Relaxed structures: SnGe3Te4

One point defect at a time was put into SnGe3Te4: Te vacancy (site 1 of 3); Te vacancy (site 2 of 3); Ge interstitial. The perfect cell has 24 atoms. Its lattice was held, and the atoms relaxed.

SnGe3Te4 (Cm), relaxed in PBEsol (GPAW):
{"group": "Cm", "cell": {"a": 12.05, "b": 8.465, "c": 4.279, "beta": 91.02}, "sites": [["Ge", "2a", 0.0031, 0, 0.994], ["Ge", "4b", 0.2486, 0.2492, 0.5094], ["Sn", "2a", 0.0035, 0.5, 0.9891], ["Te", "2a", 0.2524, 0, 0.9556], ["Te", "2a", 0.2642, 0.5, 0.9543], ["Te", "4b", 0.0109, 0.2382, 0.4601]]}

A neutral Te vacancy (site 1 of 3) in SnGe3Te4 (Cm), 24-atom cell, relaxed in PBEsol (GPAW):
23
Lattice="0 8.4653 0 -6.2098 4.2326 4.1187 5.6494 -4.2326 8.7057" pbc="T T T"
Te -0.099 2.004 2.032
Te -0.099 6.462 2.032
Te -3.354 4.233 4.103
Sn -0.306 4.233 4.098
Te -3.131 8.465 4.051
Ge -0.101 0 4.404
Te -0.277 2.076 6.339
Te -0.277 6.39 6.339
Ge -3.523 6.305 6.396
Ge -3.523 10.626 6.396
Ge 2.488 2.103 6.568
Ge 2.488 6.363 6.568
Te -3.415 4.233 8.394
Te -3.349 8.465 8.39
Ge -0.463 8.465 8.43
Te 2.574 0 8.471
Sn 2.769 4.233 8.543
Sn 5.61 0 8.672
Te -0.443 2.097 10.466
Te -0.443 6.368 10.466
Ge 2.338 2.259 10.729
Ge 2.338 6.206 10.729
Ge -0.646 8.465 12.247

A neutral Te vacancy (site 2 of 3) in SnGe3Te4 (Cm), 24-atom cell, relaxed in PBEsol (GPAW):
23
Lattice="0 8.4653 0 -6.2098 4.2326 4.1187 5.6494 -4.2326 8.7057" pbc="T T T"
Te 0.044 2.214 1.939
Te 0.081 6.571 1.933
Te -3.071 4.378 3.926
Te -3.022 8.616 3.906
Ge -5.957 4.379 4.13
Ge -0.169 0.08 4.193
Te -0.187 6.463 6.096
Ge -3.195 2.221 6.329
Ge -3.352 6.413 6.253
Ge 2.7 -1.993 6.422
Sn -0.139 1.933 6.385
Ge 2.672 2.272 6.469
Te -3.346 4.389 8.207
Ge -0.616 8.301 8.174
Te -3.35 8.551 8.175
Te 2.711 0.168 8.329
Te 2.827 4.414 8.336
Sn -0.269 4.231 8.368
Te -0.347 2.157 10.437
Te -0.327 6.581 10.382
Ge 2.546 -1.969 10.713
Ge 2.546 2.195 10.722
Sn -0.533 4.304 12.643

A neutral Ge interstitial in SnGe3Te4 (Cm), 24-atom cell, relaxed in PBEsol (GPAW):
25
Lattice="0 8.4653 0 -6.2098 4.2326 4.1187 5.6494 -4.2326 8.7057" pbc="T T T"
Te 0.056 2.002 2.101
Te 0.056 6.464 2.101
Te -3.392 4.233 3.592
Sn -0.034 4.233 4.145
Ge -0.035 0 4.234
Te -2.996 8.465 4.181
Te 2.816 0 4.58
Ge -2.245 4.233 5.959
Ge -3.348 6.592 6.302
Ge -3.348 10.338 6.302
Te -0.043 1.944 6.415
Te -0.043 6.521 6.415
Ge 2.781 -2.071 6.467
Ge 2.781 2.071 6.467
Ge -0.226 0 8.438
Sn -0.264 4.233 8.459
Te 2.771 4.233 8.508
Te -3.194 8.465 8.532
Te 2.716 0 8.606
Te -0.34 2.057 10.63
Ge 2.542 2.182 10.552
Ge 2.542 6.283 10.552
Te -0.34 6.408 10.63
Ge -0.52 0 12.667
Sn -0.462 4.233 12.727
